Computed properties of CsRbNiBi2 (Cmcm)

This crystal was built from Cs2PdBi2 (Cmcm) by replacing Pd by Ni, then replacing 50% of the Cs by Rb in an ordered pattern.

Method
VASP relaxed the cell in r2SCAN, with PBE PAW potentials (Ni, Rb_sv, Cs_sv, Bi_d), a 450 eV cutoff, Gaussian smearing of 0.02 eV. That geometry also served for the hybrid HSE06 (VASP). A copy was also relaxed with PBEsol (VASP) and the machine-learned potential PET-OMat-S+D3(BJ).

Computing times, on virtual CPUs of a shared AMD EPYC server
Method | k-points | One run
r2SCAN (VASP) | 4×4×4 | not given
r2SCAN (GPAW) | 4×4×4 | 20 min on 8 CPUs
PBEsol (VASP) | 4×4×4 | not given
TPSS (VASP) | 4×4×4 | not given
mBEEF (VASP) | 4×4×4 | not given
HSE06 (VASP) | 2×2×2 | not given
SCAN0 (VASP) | 2×2×2 | not given
PET-OMat-S+D3(BJ) | n/a | under 1 s on 1 CPU
One run is the wall time to compute the 10-atom cell from scratch, at fixed geometry with those k-points, plus any analysis of its bands, orbitals and charges, which differs between methods.

The properties listed below are for a state with no moment on Ni. Spin-orbit coupling is left out of the properties listed below, though the crystal holds Bi.

Structure
The crystal is orthorhombic, Cmcm (No. 63), with a = 7.832 Å, b = 14.491 Å, c = 6.650 Å. Its sites are Ni 4a (0, 0, 0); Rb 4c (0, 0.1945, 3/4); Cs 4c (0, 0.3826, 1/4); Bi 8g (0.189, 0.0945, 1/4).

Properties
Property | r2SCAN | HSE06 | PBEsol | PET-OMat-S+D3(BJ)
Band gap (eV) | 0.27 | 0.93 | 0.00 | n/a
Formation energy (eV/atom) | −0.329 | n/a | −0.233 | −0.170
Volume per atom (Å³) | 37.74 | n/a | 35.97 | 35.66
Bulk modulus (GPa) | n/a | n/a | n/a | 17

The r2SCAN gap is so narrow that the bands may be crossed or inverted. SCAN0 typically makes a semiconductor's gap 0.7 eV too wide. The hybrid SCAN0 in the program VASP disagrees on the band gap, giving 1.66 eV.

Stability
At 0 K, PET-OMat-S+D3(BJ) finds a vibration that is very soft or unstable. Its r2SCAN energy of mixing from Cs2NiBi2 and Rb2NiBi2 in the Cmcm structure is −12 meV/atom.